Relaxed structures: Cd5S4Se

Films of Cd5S4Se with (100) faces were cut to different thicknesses. Each has the bulk's composition, and bare surfaces. Indices refer to the conventional cell of the ordered crystal (Imm2). On the cubic axes of the simpler crystal in which S and Se aren't told apart, (100) is of the type {110}. The in-plane lattice was held at the bulk's, and all atoms relaxed.

The (100) surface of Cd5S4Se (Imm2), 4.2 Å film, relaxed in r2SCAN (VASP):
20
Lattice="5.9299 0 0 0 20.9882 0 0 0 15.0803" pbc="T T F"
Se 1.7 10.494 6.033
S 1.708 6.246 6.313
S 1.708 14.743 6.313
S 1.701 2.078 6.448
S 1.701 18.91 6.448
Cd 2.753 8.365 7.078
Cd 2.753 12.624 7.078
Cd 2.745 4.187 7.235
Cd 2.745 16.802 7.235
Cd 2.724 0 7.348
Cd 5.689 10.494 7.732
Cd 5.71 6.308 7.846
Cd 5.71 14.681 7.846
Cd 5.718 2.13 8.002
Cd 5.718 18.859 8.002
S 4.666 8.416 8.633
S 4.666 12.572 8.633
S 4.673 4.249 8.767
S 4.673 16.74 8.767
Se 4.665 0 9.047

The (100) surface of Cd5S4Se (Imm2), 4.2 Å film, relaxed in PBEsol (GPAW):
20
Lattice="5.8644 0 0 0 20.7534 0 0 0 15.0803" pbc="T T F"
Se 1.68 10.377 6.035
S 1.687 6.174 6.314
S 1.687 14.579 6.314
S 1.68 2.054 6.449
S 1.68 18.7 6.449
Cd 2.725 8.27 7.083
Cd 2.725 12.484 7.083
Cd 2.717 4.139 7.239
Cd 2.717 16.614 7.239
Cd 2.695 0 7.356
Cd 5.627 10.377 7.724
Cd 5.649 6.237 7.841
Cd 5.649 14.516 7.841
Cd 5.657 2.107 7.997
Cd 5.657 18.647 7.997
S 4.612 8.323 8.631
S 4.612 12.431 8.631
S 4.619 4.202 8.766
S 4.619 16.551 8.766
Se 4.612 0 9.045

The (100) surface of Cd5S4Se (Imm2), 6.2 Å film, relaxed in r2SCAN (VASP):
30
Lattice="5.9299 0 0 0 20.9882 0 0 0 17.1605" pbc="T T F"
Se 1.483 10.494 6.239
S 1.498 2.134 6.362
S 1.534 6.277 6.386
S 1.534 14.711 6.386
S 1.498 18.854 6.362
Cd 2.643 0 6.825
Cd 2.761 4.191 6.873
Cd 2.777 8.355 6.869
Cd 2.777 12.633 6.869
Cd 2.761 16.797 6.873
Se 4.599 0 8.58
Cd 0.226 2.169 8.58
S 4.618 4.229 8.58
Cd 0.221 6.304 8.58
S 4.629 8.387 8.58
Cd 0.197 10.494 8.58
S 4.629 12.601 8.58
Cd 0.221 14.685 8.58
S 4.618 16.76 8.58
Cd 0.226 18.819 8.58
Cd 2.643 0 10.335
Cd 2.761 4.191 10.287
Cd 2.777 8.355 10.291
Cd 2.777 12.633 10.291
Cd 2.761 16.797 10.287
S 1.498 2.134 10.799
S 1.534 6.277 10.775
S 1.534 14.711 10.775
S 1.498 18.854 10.799
Se 1.483 10.494 10.921

The (100) surface of Cd5S4Se (Imm2), 6.2 Å film, relaxed in PBEsol (GPAW):
30
Lattice="5.8644 0 0 0 20.7534 0 0 0 17.1605" pbc="T T F"
Se 1.463 10.377 6.253
S 1.475 2.111 6.374
S 1.512 6.207 6.399
S 1.512 14.547 6.399
S 1.475 18.643 6.374
Cd 2.606 0 6.864
Cd 2.723 4.143 6.912
Cd 2.741 8.261 6.909
Cd 2.741 12.492 6.909
Cd 2.723 16.61 6.912
Se 4.56 0 8.58
Cd 0.235 2.147 8.58
S 4.577 4.182 8.58
Cd 0.229 6.234 8.58
S 4.59 8.294 8.58
Cd 0.208 10.377 8.58
S 4.59 12.46 8.58
Cd 0.229 14.52 8.58
S 4.577 16.571 8.58
Cd 0.235 18.607 8.58
Cd 2.723 4.143 10.248
Cd 2.723 16.61 10.248
Cd 2.606 0 10.297
Cd 2.741 8.261 10.251
Cd 2.741 12.492 10.251
S 1.475 2.111 10.786
S 1.512 6.207 10.762
S 1.512 14.547 10.762
S 1.475 18.643 10.786
Se 1.463 10.377 10.908

The (100) surface of Cd5S4Se (Imm2), 8.3 Å film, relaxed in r2SCAN (VASP):
40
Lattice="5.9299 0 0 0 20.9882 0 0 0 19.2408" pbc="T T F"
Se 1.505 10.494 6.125
S 1.527 2.131 6.34
S 1.546 6.261 6.334
S 1.546 14.727 6.334
S 1.527 18.858 6.34
Cd 2.613 0 6.966
Cd 2.719 4.191 7.017
Cd 2.696 8.359 6.971
Cd 2.696 12.629 6.971
Cd 2.719 16.797 7.017
Cd 0.044 10.494 8.311
Cd 0.141 2.166 8.434
Cd 0.113 6.299 8.394
Cd 0.113 14.689 8.394
Cd 0.141 18.822 8.434
S 4.563 8.376 8.631
S 4.563 12.612 8.631
Se 4.556 0 8.701
S 4.572 4.222 8.689
S 4.572 16.766 8.689
Se 1.591 10.494 10.54
S 1.598 2.118 10.61
S 1.607 6.272 10.552
S 1.607 14.716 10.552
S 1.598 18.87 10.61
Cd 3.078 4.195 10.847
Cd 3.106 8.328 10.807
Cd 3.106 12.66 10.807
Cd 3.078 16.793 10.847
Cd 3.009 0 10.93
Cd 5.684 6.303 12.223
Cd 5.684 14.685 12.223
Cd 5.661 2.135 12.27
Cd 5.578 10.494 12.275
Cd 5.661 18.853 12.27
S 4.511 4.233 12.907
S 4.492 8.363 12.901
S 4.492 12.625 12.901
S 4.511 16.755 12.907
Se 4.47 0 13.115

The (100) surface of Cd5S4Se (Imm2), 8.3 Å film, relaxed in PBEsol (GPAW):
40
Lattice="5.8644 0 0 0 20.7534 0 0 0 19.2408" pbc="T T F"
Se 1.486 10.377 6.152
S 1.507 2.108 6.363
S 1.524 6.19 6.361
S 1.524 14.563 6.361
S 1.507 18.646 6.363
Cd 2.577 0 7.009
Cd 2.659 8.265 7.017
Cd 2.659 12.488 7.017
Cd 2.682 4.144 7.062
Cd 2.682 16.609 7.062
Cd 0.049 10.377 8.324
Cd 0.147 2.143 8.447
Cd 0.118 6.231 8.412
Cd 0.118 14.523 8.412
Cd 0.147 18.611 8.447
S 4.518 8.284 8.645
S 4.518 12.47 8.645
Se 4.51 0 8.715
S 4.527 4.175 8.7
S 4.527 16.578 8.7
S 1.595 6.202 10.54
Se 1.578 10.377 10.526
S 1.595 14.552 10.54
S 1.585 2.093 10.596
S 1.585 18.661 10.596
Cd 3.05 4.146 10.829
Cd 3.079 8.234 10.794
Cd 3.079 12.519 10.794
Cd 3.05 16.607 10.829
Cd 2.981 0 10.917
Cd 5.591 2.111 12.224
Cd 5.614 6.233 12.179
Cd 5.509 10.377 12.232
Cd 5.614 14.521 12.179
Cd 5.591 18.642 12.224
S 4.457 4.186 12.879
S 4.439 8.269 12.877
S 4.439 12.484 12.877
S 4.457 16.567 12.879
Se 4.419 0 13.089
